Computed properties of Y3Sc2Sb3 (P63/mcm)

The starting structure is a calculated one from the Alexandria database (agm005576722).

Structure relaxed by r2SCAN in our DFT code. Also run on that structure: PBEsol+SOC (VASP). Relaxed separately: PBEsol (our DFT code) and the machine-learned potential PET-MAD-S 1.6.

Computing times, on virtual CPUs of a shared Intel Xeon server
Method | k-points | One run
r2SCAN (our DFT code) | 4×4×5 | 1.9 min on 1 CPU
r2SCAN (VASP) | 4×4×5 | not given
PBEsol (our DFT code) | 4×4×5 | 67 s on 1 CPU
PBEsol+SOC (VASP) | 4×4×5 | not given
r2SCAN+SOC (our DFT code) | 4×4×5 | 83 s on 4 CPUs
OFR2 (VASP) | 4×4×5 | not given
HSE06 (our DFT code) | 4×4×5 | 85 s on 8 CPUs
HSE03 (our DFT code) | 4×4×5 | 82 s on 8 CPUs
PET-MAD-S 1.6 | n/a | under 1 s on 1 CPU
One run is the wall time to compute the 16-atom cell from scratch, at fixed geometry with those k-points, plus any analysis of its bands, orbitals and charges, which differs between methods.

The density of states is a broadened average over interpolated bands, and can be 20% or more from the value at the Fermi level itself.

data_Y3Sc2Sb3
_symmetry_space_group_name_H-M 'P63/mcm'
_symmetry_Int_Tables_number 193
_cell_length_a 8.778
_cell_length_b 8.778
_cell_length_c 6.133
_cell_angle_alpha 90
_cell_angle_beta 90
_cell_angle_gamma 120
loop_
_atom_site_label
_atom_site_fract_x
_atom_site_fract_y
_atom_site_fract_z
Sc1 0.3333 0.6667 0
Y1 0 0.2488 0.25
Sb1 0 0.6067 0.25

Method | Formation energy (eV/atom) | Bulk modulus (GPa) | Density of states within 0.4 eV of E_F (states/eV per atom) | Shear modulus (GPa)
r2SCAN | −1.080 | n/a | 0.77 | n/a
PBEsol | −1.015 | 76 | 0.82 | 46
PBEsol+SOC | n/a | n/a | 0.85 | n/a
PET-MAD-S 1.6 | −1.074 | 66 | n/a | 41

At 0 K, PBEsol finds no imaginary vibration at the zone centre.